Tetragonal Nb4FeGeSi2 from first principles

The starting structure is that of Nb4CrSi3 (I4/mcm), with Cr replaced by Fe, and the Si on one of its sites replaced by Ge.

VASP relaxed the atoms and the lattice in PBE, with PBE PAW potentials (Si, Fe_pv, Ge_d, Nb_pv), a 520 eV cutoff, Gaussian smearing of 0.1 eV and 6×6×6 k-points along the computed cell's own vectors. The spins are collinear and spin–orbit coupling is left out, so no moment has an orbital part. An atom's moment is the part within a sphere round it, so the atoms' moments needn't add up to the cell's. In a test, such moments on V to Ni lay typically 0.2 to 0.4 μB from measured ordered moments. In a test, a search of spin orders like the one below ended with antiparallel spins for three in four known antiferromagnets, and with parallel ones for seven in eight ferromagnets.

Computing times, on virtual CPUs of a shared server
Method | k-points | Work | Runs | Total CPU time
PBE (VASP) | 6×6×6 | 1 cell of 16 atoms, relaxed | 3 | 2.6 h
A total includes any relaxation, mostly from another method's geometry, and further runs for band edges, spin states, other properties or references, whose cells and meshes can differ.

The PBE formation energy is against the pure elements, each relaxed by the same method, and has no fitted corrections. In a test on known compounds, such values lay typically 0.05 eV per atom from measured enthalpies, and over 0.18 in one case of ten. It doesn't show whether the crystal is stable against other compounds.

The crystal is tetragonal (I4/mcm). Its 16-atom cell in fractional coordinates:
a, b, c = 7.498, 7.498, 7.498 Å; α, β, γ = 96.35°, 96.35°, 141.15°
Si 0.6513 0.1513 0.8026
Si 0.3487 0.8487 0.1974
Si 0.1513 0.3487 0.5
Si 0.8487 0.6513 0.5
Fe 0.25 0.75 0.5
Fe 0.75 0.25 0.5
Ge 0.25 0.25 0
Ge 0.75 0.75 0
Nb 0.5837 0.7223 0.306
Nb 0.4163 0.2777 0.694
Nb 0.0837 0.7777 0.8614
Nb 0.9163 0.2223 0.1386
Nb 0.2777 0.5837 0.8614
Nb 0.7223 0.4163 0.1386
Nb 0.2223 0.0837 0.306
Nb 0.7777 0.9163 0.694

Spin moments in μB, in the same order of atoms:
PBE: −0.01 −0.01 −0.01 −0.01 2.23 2.23 0.00 0.00 0.02 0.02 0.02 0.02 0.02 0.02 0.02 0.02

Property | Method and value
Net spin moment of the 16-atom cell | PBE gives 4.47 μB
Formation energy | PBE gives −0.497 eV/atom
Volume | PBE gives 15.59 Å³ per atom

In PBE the state given has parallel spins, and no gap or one of under 0.1 eV. Its spins started with sizes of 3 μB on Fe. The crystal was first relaxed from a start with parallel spins, and one other pattern of signs was then tried at that geometry. The first state is the one given. The other had antiparallel spins that cancel, and lay 294 meV per atom of Fe above it. An order that wasn't tried may lie lower. The relaxation kept the symmetry of the atoms and their starting spins. Any distortions of under 0.02 Å were then averaged out.